Relaxed structures: W2Mo3S9Se

Sheets with different numbers of layers were taken from layered W2Mo3S9Se, stacked as in the bulk. Each sheet stands free in vacuum, and its atoms and in-plane lattice relaxed.

W2Mo3S9Se (Cm), relaxed in rVV10:
{"group": "Cm", "cell": {"a": 12.614, "b": 3.231, "c": 14.484, "beta": 107.15}, "sites": [["Mo", "2a", 0.0017, 0, 0.0019], ["Mo", "2a", 0.0981, 0.5, 0.2007], ["Mo", "2a", 0.2972, 0.5, 0.5988], ["S", "2a", 0.0461, 0.5, 0.3506], ["S", "2a", 0.1459, 0, 0.5499], ["S", "2a", 0.1846, 0, 0.1197], ["S", "2a", 0.2481, 0.5, 0.7499], ["S", "2a", 0.2824, 0.5, 0.3181], ["S", "2a", 0.352, 0, 0.9497], ["S", "2a", 0.382, 0, 0.5159], ["S", "2a", 0.4472, 0.5, 0.1499], ["S", "2a", 0.4824, 0.5, 0.7144], ["Se", "2a", 0.0977, 0.5, 0.915], ["W", "2a", 0.1974, 0, 0.401], ["W", "2a", 0.3993, 0, 0.7986]]}

A sheet of W2Mo3S9Se (Cm), 1 layer, relaxed in r2SCAN+D3(BJ):
15
Lattice="3.1849 0 0 -1.5924 13.7842 0 0 0 16.3615" pbc="T T F"
S 0 1.824 6.545
S 1.592 4.595 6.514
S 0 7.352 6.513
S 1.592 10.122 6.552
S 0 12.863 6.605
Mo 0 0.02 8.134
Mo 1.592 2.761 8.084
W 0 5.523 8.064
Mo 1.592 8.255 8.077
W 0 11.009 8.124
S 0 1.879 9.649
S 1.592 4.614 9.621
S 0 7.336 9.627
S 1.592 10.067 9.658
Se 0 12.863 9.848

A sheet of W2Mo3S9Se (Cm), 1 layer, relaxed in rVV10:
15
Lattice="3.2266 0 0 -1.6133 13.9643 0 0 0 16.3615" pbc="T T F"
S 0 1.848 6.522
S 1.613 4.654 6.49
S 0 7.449 6.489
S 1.613 10.254 6.529
S 0 13.031 6.584
Mo 0 0.022 8.134
Mo 1.613 2.797 8.083
W 0 5.595 8.062
Mo 1.613 8.362 8.075
W 0 11.152 8.124
S 1.613 4.674 9.642
S 0 7.432 9.648
S 0 1.904 9.671
S 1.613 10.198 9.681
Se 0 13.031 9.882

A sheet of W2Mo3S9Se (Cm), 2 layers, relaxed in r2SCAN+D3(BJ):
30
Lattice="3.1841 0 0 -1.5921 13.7811 0 0 0 22.6012" pbc="T T F"
S 0 1.835 6.546
S 1.592 4.601 6.532
S 0 7.349 6.53
S 1.592 10.114 6.554
S 0 12.86 6.594
Mo 0 0.023 8.123
Mo 1.592 2.762 8.092
W 0 5.523 8.083
Mo 1.592 8.255 8.09
W 0 11.009 8.119
S 1.592 4.609 9.637
S 0 7.339 9.644
S 0 1.872 9.652
S 1.592 10.077 9.659
Se 0 12.866 9.832
S 0 5.495 12.747
S 1.592 8.251 12.748
S 1.592 2.727 12.778
S 0 11.016 12.79
S 1.592 13.767 12.846
Mo 0 3.663 14.316
W 1.592 6.422 14.296
Mo 0 9.152 14.313
Mo 1.592 0.925 14.371
W 1.592 11.908 14.357
S 1.592 2.784 15.884
S 0 5.515 15.854
S 1.592 8.233 15.863
S 0 10.967 15.892
Se 1.592 13.762 16.084

A sheet of W2Mo3S9Se (Cm), 2 layers, relaxed in rVV10:
30
Lattice="3.2292 0 0 -1.6146 13.9755 0 0 0 22.6012" pbc="T T F"
S 0 1.862 6.509
S 1.615 4.666 6.495
S 0 7.453 6.494
S 1.615 10.255 6.516
S 0 13.041 6.559
Mo 0 0.025 8.107
Mo 1.615 2.801 8.077
W 0 5.601 8.07
Mo 1.615 8.371 8.076
W 0 11.163 8.103
S 1.615 4.673 9.647
S 0 1.898 9.66
S 0 7.443 9.653
S 1.615 10.218 9.667
Se 0 13.048 9.851
S 0 5.572 12.734
S 1.615 8.368 12.736
S 1.615 2.765 12.767
S 0 11.171 12.781
S 1.615 13.962 12.842
Mo 0 3.715 14.328
W 1.615 6.513 14.306
Mo 0 9.28 14.325
Mo 1.615 0.941 14.386
W 1.615 12.075 14.372
S 1.615 2.825 15.918
S 0 5.593 15.887
S 1.615 8.348 15.896
S 0 11.12 15.929
Se 1.615 13.957 16.132
